Computed properties of Cu2CdHfSe4 (I-42m)

Cu2CdHfSe4 was derived from Cu2CdSnSe4 (I-42m) by replacing Sn by Hf.

How was it computed?
We optimised the atoms and lattice with plane-wave PBEsol in GPAW, keeping the symmetry. We then ran the hybrid HSE06 (VASP) on the result. For comparison we relaxed it with the machine-learned potential PET-OMat-S and r2SCAN (GPAW).

Computing times, on virtual CPUs of a shared Intel Xeon server
Method | k-points | One run
PBEsol (GPAW) | 8×8×8 | 4.4 min on 2 CPUs
r2SCAN (GPAW) | 8×8×8 | 5.1 min on 8 CPUs
HSE06 (VASP) | 5×5×5 | not given
LC-ωPBE (VASP) | 3×3×3 | not given
PET-OMat-S | n/a | under 1 s on 1 CPU
One run is the wall time to compute the 8-atom cell from scratch, at fixed geometry with those k-points, plus any analysis of its bands, orbitals and charges, which differs between methods. Semilocal runs correct the energies, forces and stresses of LC-ωPBE (VASP) for a coarse k-mesh, and a single run's time leaves them out.

What does the calculation predict?
Property | PBEsol | HSE06 | PET-OMat-S | r2SCAN
Band gap (eV) | 0.94 | 2.09 | n/a | 1.20
Formation energy (eV/atom) | −0.552 | n/a | −0.599 | n/a
Volume per atom (Å³) | 23.76 | n/a | 24.93 | 24.40
Bulk modulus (GPa) | 67 | n/a | 57 | 63
Shear modulus (GPa) | 13 | n/a | 15 | 16
Debye temperature from elasticity (K) | 169 | n/a | 180 | 184

In PBEsol the gap is indirect; the valence edge is mainly Cu d and Se p; the conduction edge is mainly Hf d and Cd s. LC-ωPBE typically makes a semiconductor's gap 4.5 eV too wide. The hybrid LC-ωPBE in the program VASP disagrees on the band gap, giving 6.80 eV. VdW-DF2 in the program VASP disagrees on the volume per atom, giving 27.38 Å³.

What is known of its stability?
At 0 K, PBEsol finds no imaginary vibration at the zone centre.

Where are the atoms?
The crystal is tetragonal, I-42m (No. 121), with a = 5.791 Å, c = 11.333 Å. Its sites are Cu 4d (0, 1/2, 1/4); Se 8i (0.258, 0.258, 0.1380); Cd 2a (0, 0, 0); Hf 2b (0, 0, 1/2). Hf has 4 Se at 2.53 Å; Cd has 4 Se at 2.63 Å; Cu has 4 Se at 2.41 Å.